Relaxed structures from a DFT study of InGaZnO4 (R3m) with Ce on 25% of the Ga sites (3.1×10²¹ cm⁻³); crystal with Ga and Zn in separate layers, periodic array of neutral dopants, at the undoped r2SCAN lattice

They can include metastable forms, forms that only their symmetry keeps from distorting, and reference structures, such as a clean host or a free molecule. Many lattices were held, and may come from another functional.

A doped cell (CeGa3In4Zn4O16, net moment 0.8 μB), relaxed in r2SCAN on the undoped crystal's lattice:
{"group": "R3m", "cell": {"a": 6.621, "c": 25.765}, "sites": [["Ce", "3a", 0, 0, 0.0739], ["Ga", "9b", 0.0043, 0.5021, 0.0674], ["In", "3a", 0, 0, 0.2811], ["In", "9b", 0.0031, 0.5016, 0.2838], ["O", "3a", 0, 0, 0.1601], ["O", "3a", 0, 0, 0.4033], ["O", "3a", 0, 0, 0.5766], ["O", "3a", 0, 0, 0.9879], ["O", "9b", 0.0034, 0.5017, 0.1457], ["O", "9b", 0.005, 0.5025, 0.5775], ["O", "9b", 0.0061, 0.503, 0.9915], ["O", "9b", 0.0381, 0.5191, 0.4021], ["Zn", "3a", 0, 0, 0.5008], ["Zn", "9b", 0.0148, 0.5074, 0.503]]}
